Relaxed structures: AlBP2

A uniaxial stress strained AlBP2 along [100]. Positive strain is tensile. Indices refer to the conventional cell of the ordered crystal (Pmn21). The atoms and the rest of the lattice relaxed, so that the only stress is the imposed one.

AlBP2 (Pmn21), +0.75% uniaxial strain along [100], relaxed in r2SCAN (VASP):
{"group": "Pmn2_1", "cell": {"a": 3.496, "b": 6.305, "c": 5.732}, "sites": [["Al", "2a", 0, 0.4188, 0.5014], ["B", "2a", 0, 0.0649, 0.0024], ["P", "2a", 0, 0.0651, 0.643], ["P", "2a", 0, 0.3642, 0.1032]]}

AlBP2 (Pmn21), +0.75% uniaxial strain along [100], relaxed in PBEsol (VASP):
{"group": "Pmn2_1", "cell": {"a": 3.477, "b": 6.318, "c": 5.686}, "sites": [["Al", "2a", 0, 0.42, 0.5038], ["B", "2a", 0, 0.0615, 0.0014], ["P", "2a", 0, 0.065, 0.6427], ["P", "2a", 0, 0.3589, 0.102]]}

AlBP2 (Pmn21), +1.5% uniaxial strain along [100], relaxed in r2SCAN (VASP):
{"group": "Pmn2_1", "cell": {"a": 3.522, "b": 6.294, "c": 5.731}, "sites": [["Al", "2a", 0, 0.4191, 0.5017], ["B", "2a", 0, 0.0652, 0.0023], ["P", "2a", 0, 0.0648, 0.643], ["P", "2a", 0, 0.365, 0.103]]}

AlBP2 (Pmn21), +1.5% uniaxial strain along [100], relaxed in PBEsol (VASP):
{"group": "Pmn2_1", "cell": {"a": 3.503, "b": 6.307, "c": 5.684}, "sites": [["Al", "2a", 0, 0.4203, 0.5041], ["B", "2a", 0, 0.0616, 0.0015], ["P", "2a", 0, 0.0647, 0.6426], ["P", "2a", 0, 0.3597, 0.1018]]}

AlBP2 (Pmn21), +2.25% uniaxial strain along [100], relaxed in r2SCAN (VASP):
{"group": "Pmn2_1", "cell": {"a": 3.548, "b": 6.284, "c": 5.729}, "sites": [["Al", "2a", 0, 0.4194, 0.502], ["B", "2a", 0, 0.0655, 0.0023], ["P", "2a", 0, 0.0645, 0.643], ["P", "2a", 0, 0.3658, 0.1027]]}

AlBP2 (Pmn21), +2.25% uniaxial strain along [100], relaxed in PBEsol (VASP):
{"group": "Pmn2_1", "cell": {"a": 3.528, "b": 6.296, "c": 5.682}, "sites": [["Al", "2a", 0, 0.4206, 0.5044], ["B", "2a", 0, 0.0618, 0.0015], ["P", "2a", 0, 0.0643, 0.6425], ["P", "2a", 0, 0.3605, 0.1015]]}

AlBP2 (Pmn21), +2.25% uniaxial strain along [100], other dimensions held, relaxed in r2SCAN (VASP):
{"group": "Pmn2_1", "cell": {"a": 3.548, "b": 6.316, "c": 5.734}, "sites": [["Al", "2a", 0, 0.4193, 0.5021], ["B", "2a", 0, 0.0659, 0.0024], ["P", "2a", 0, 0.0646, 0.6428], ["P", "2a", 0, 0.3657, 0.1027]]}

AlBP2 (Pmn21), +2.25% uniaxial strain along [100], other dimensions held, relaxed in PBEsol (VASP):
{"group": "Pmn2_1", "cell": {"a": 3.528, "b": 6.329, "c": 5.688}, "sites": [["Al", "2a", 0, 0.4204, 0.5045], ["B", "2a", 0, 0.0624, 0.0016], ["P", "2a", 0, 0.0643, 0.6424], ["P", "2a", 0, 0.3605, 0.1014]]}
